Relaxed structures: Ga2SeS

In Ga2SeS, one Ga atom in 16 (next to 1 Ga and 3 Se) was replaced by Zn, In or Hg. All runs used one cell of 32 atoms, in which the atoms and the lattice relaxed.

Zn substituting for Ga (next to 1 Ga and 3 Se) in Ga2SeS (P-6m2), 1 in 16, spin-polarized, relaxed in PBE+D3(BJ) (GPAW):
{"group": "P3m1", "cell": {"a": 7.429, "c": 15.446}, "sites": [["Ga", "1a", 0, 0, 0.4251], ["Ga", "1b", "1/3", "2/3", 0.0791], ["Ga", "1b", "1/3", "2/3", 0.9197], ["Ga", "3d", 0.3335, 0.1668, 0.9194], ["Ga", "3d", 0.3335, 0.1668, 0.0787], ["Ga", "3d", 0.5009, 0.0018, 0.4217], ["Ga", "3d", 0.5023, 0.0046, 0.5805], ["S", "1a", 0, 0, 0.1462], ["S", "1a", 0, 0, 0.8522], ["S", "3d", 0.0003, 0.5001, 0.8521], ["S", "3d", 0.5001, 0.0002, 0.1466], ["Se", "1b", "1/3", "2/3", 0.3445], ["Se", "1b", "1/3", "2/3", 0.6546], ["Se", "3d", 0.3321, 0.166, 0.3436], ["Se", "3d", 0.3333, 0.1666, 0.6558], ["Zn", "1a", 0, 0, 0.5832]]}

In substituting for Ga (next to 1 Ga and 3 Se) in Ga2SeS (P-6m2), 1 in 16, relaxed in PBE+D3(BJ) (GPAW):
{"group": "P3m1", "cell": {"a": 7.415, "c": 15.788}, "sites": [["Ga", "1a", 0, 0, 0.4102], ["Ga", "1b", "1/3", "2/3", 0.0781], ["Ga", "1b", "1/3", "2/3", 0.9225], ["Ga", "3d", 0.3333, 0.1666, 0.9224], ["Ga", "3d", 0.3334, 0.1667, 0.0782], ["Ga", "3d", 0.5018, 0.0036, 0.4232], ["Ga", "3d", 0.5029, 0.0059, 0.5793], ["In", "1a", 0, 0, 0.5726], ["S", "1a", 0, 0, 0.1448], ["S", "1a", 0, 0, 0.8558], ["S", "3d", 0.0002, 0.5001, 0.856], ["S", "3d", 0.0003, 0.5001, 0.1447], ["Se", "1b", "1/3", "2/3", 0.3483], ["Se", "1b", "1/3", "2/3", 0.6526], ["Se", "3d", 0.3407, 0.1703, 0.341], ["Se", "3d", 0.3429, 0.1714, 0.6604]]}

Hg substituting for Ga (next to 1 Ga and 3 Se) in Ga2SeS (P-6m2), 1 in 16, relaxed in PBE+D3(BJ) (GPAW):
{"group": "P3m1", "cell": {"a": 7.423, "c": 15.61}, "sites": [["Ga", "1a", 0, 0, 0.4041], ["Ga", "1b", "1/3", "2/3", 0.0787], ["Ga", "1b", "1/3", "2/3", 0.921], ["Ga", "3d", 0.3335, 0.1668, 0.9209], ["Ga", "3d", 0.3338, 0.1669, 0.0786], ["Ga", "3d", 0.5031, 0.0061, 0.4251], ["Ga", "3d", 0.5059, 0.0117, 0.5836], ["Hg", "1a", 0, 0, 0.5624], ["S", "1a", 0, 0, 0.1454], ["S", "1a", 0, 0, 0.8544], ["S", "3d", 0.0003, 0.5002, 0.1457], ["S", "3d", 0.0003, 0.5002, 0.8542], ["Se", "1b", "1/3", "2/3", 0.3512], ["Se", "1b", "1/3", "2/3", 0.6523], ["Se", "3d", 0.338, 0.169, 0.6631], ["Se", "3d", 0.3449, 0.1724, 0.339]]}
